Computed properties of Mg3Cd4Hg2Zn3S12 (P31m)

Mg3Cd4Hg2Zn3S12 was derived from MgCd2ZnS4 (P3m1; itself made from CdS by substitution) by replacing 33.3% of the Cd by Hg in an ordered pattern.

The geometry is from PBEsol (VASP, 450 eV cutoff) under symmetry constraints. Single-point runs followed with the hybrid HSE06@PBE (GPAW). Values from the machine-learned potential PET-MAD-S 1.6 follow a separate relaxation.

Computing times, on virtual CPUs of a shared server
Method | k-points | One run
PBEsol (VASP) | 3×3×2 | not given
HSE06@PBE (GPAW) | 2×2×1 | 4.9 min on 6 CPUs
PET-MAD-S 1.6 | n/a | under 1 s on 1 CPU
One run is the wall time to compute the 24-atom cell from scratch, at fixed geometry with those k-points, plus any analysis of its bands, orbitals and charges, which differs between methods.

Spin-orbit coupling is left out of the properties listed below, though the crystal holds Hg. The formation energy's elemental references include the S8 molecule.

data_Mg3Cd4Hg2Zn3S12
_symmetry_space_group_name_H-M 'P31m'
_symmetry_Int_Tables_number 157
_cell_length_a 6.939
_cell_length_b 6.939
_cell_length_c 13.176
_cell_angle_alpha 90
_cell_angle_beta 90
_cell_angle_gamma 120
loop_
_atom_site_label
_atom_site_fract_x
_atom_site_fract_y
_atom_site_fract_z
Mg1 0 0.3351 0.2512
S1 0 0.3345 0.5743
S2 0 0 0.7995
S3 0.3333 0.6667 0.801
S4 0 0.3358 0.066
S5 0 0 0.3077
S6 0.3333 0.6667 0.3116
Zn1 0 0.3339 0.7505
Hg1 0 0 0.9912
Cd1 0.3333 0.6667 0.9924
Hg2 0 0 0.4987
Cd2 0.3333 0.6667 0.5024

At 0 K, PET-MAD-S 1.6 finds no imaginary vibration at the zone centre.

Property | Method and value
Band gap (eV) | PBEsol gives 1.24, HSE06@PBE gives 2.34
Formation energy (eV/atom) | PBEsol gives −0.769, PET-MAD-S 1.6 gives −0.967
Volume per atom (Å³) | PBEsol gives 22.90, PET-MAD-S 1.6 gives 23.31
Bulk modulus (GPa) | PET-MAD-S 1.6 gives 61

In PBEsol the gap is direct in this ordered cell; the valence edge is mainly S p.